Relaxed structures: MoN

In MoN, one Mo atom in 16 (site 1 of 2) was replaced by Zn, Ga or Ge. All runs used one cell of 32 atoms, in which the atoms and the lattice relaxed.

Zn substituting for Mo (site 1 of 2) in MoN (P63/mmc), 1 in 16, relaxed in r2SCAN:
{"group": "P-3m1", "cell": {"a": 5.693, "c": 11.397}, "sites": [["Mo", "1b", 0, 0, 0.5], ["Mo", "2c", 0, 0, 0.2489], ["Mo", "3e", 0, 0.5, 0], ["Mo", "3f", 0, 0.5, 0.5], ["Mo", "6i", 0.0038, 0.5019, 0.2504], ["N", "2d", "1/3", "2/3", 0.6308], ["N", "2d", "1/3", "2/3", 0.8716], ["N", "6i", 0.1668, 0.3336, 0.3704], ["N", "6i", 0.1687, 0.3374, 0.1331], ["Zn", "1a", 0, 0, 0]]}

Zn substituting for Mo (site 1 of 2) in MoN (P63/mmc), 1 in 16, relaxed in PBEsol:
{"group": "P-3m1", "cell": {"a": 5.664, "c": 11.313}, "sites": [["Mo", "1b", 0, 0, 0.5], ["Mo", "2c", 0, 0, 0.2489], ["Mo", "3e", 0, 0.5, 0], ["Mo", "3f", 0, 0.5, 0.5], ["Mo", "6i", 0.0035, 0.5018, 0.2506], ["N", "2d", "1/3", "2/3", 0.6296], ["N", "2d", "1/3", "2/3", 0.8722], ["N", "6i", 0.1667, 0.3335, 0.3713], ["N", "6i", 0.1692, 0.3384, 0.1326], ["Zn", "1a", 0, 0, 0]]}

Ga substituting for Mo (site 1 of 2) in MoN (P63/mmc), 1 in 16, relaxed in r2SCAN:
{"group": "P-3m1", "cell": {"a": 5.682, "c": 11.487}, "sites": [["Ga", "1a", 0, 0, 0], ["Mo", "1b", 0, 0, 0.5], ["Mo", "2c", 0, 0, 0.2512], ["Mo", "3e", 0, 0.5, 0], ["Mo", "3f", 0, 0.5, 0.5], ["Mo", "6i", 0.0028, 0.5014, 0.2523], ["N", "2d", "1/3", "2/3", 0.63], ["N", "2d", "1/3", "2/3", 0.8703], ["N", "6i", 0.1668, 0.3335, 0.3713], ["N", "6i", 0.1698, 0.3395, 0.1369]]}

Ga substituting for Mo (site 1 of 2) in MoN (P63/mmc), 1 in 16, relaxed in PBEsol:
{"group": "P-3m1", "cell": {"a": 5.657, "c": 11.385}, "sites": [["Ga", "1a", 0, 0, 0], ["Mo", "1b", 0, 0, 0.5], ["Mo", "2c", 0, 0, 0.2511], ["Mo", "3e", 0, 0.5, 0], ["Mo", "3f", 0, 0.5, 0.5], ["Mo", "6i", 0.0027, 0.5013, 0.2523], ["N", "2d", "1/3", "2/3", 0.629], ["N", "2d", "1/3", "2/3", 0.8716], ["N", "6i", 0.1667, 0.3334, 0.372], ["N", "6i", 0.1702, 0.3404, 0.1358]]}

Ge substituting for Mo (site 1 of 2) in MoN (P63/mmc), 1 in 16, relaxed in r2SCAN:
{"group": "P-3m1", "cell": {"a": 5.697, "c": 11.518}, "sites": [["Ge", "1a", 0, 0, 0], ["Mo", "1b", 0, 0, 0.5], ["Mo", "2c", 0, 0, 0.2518], ["Mo", "3e", 0, 0.5, 0], ["Mo", "3f", 0, 0.5, 0.5], ["Mo", "6i", 0.0028, 0.5014, 0.2534], ["N", "2d", "1/3", "2/3", 0.6295], ["N", "2d", "1/3", "2/3", 0.8693], ["N", "6i", 0.1666, 0.3333, 0.3719], ["N", "6i", 0.1721, 0.3441, 0.1401]]}

Ge substituting for Mo (site 1 of 2) in MoN (P63/mmc), 1 in 16, relaxed in PBEsol:
{"group": "P-3m1", "cell": {"a": 5.674, "c": 11.4}, "sites": [["Ge", "1a", 0, 0, 0], ["Mo", "1b", 0, 0, 0.5], ["Mo", "2c", 0, 0, 0.2514], ["Mo", "3e", 0, 0.5, 0], ["Mo", "3f", 0, 0.5, 0.5], ["Mo", "6i", 0.0027, 0.5013, 0.253], ["N", "2d", "1/3", "2/3", 0.6287], ["N", "2d", "1/3", "2/3", 0.871], ["N", "6i", 0.1666, 0.3332, 0.3724], ["N", "6i", 0.1723, 0.3446, 0.1384]]}
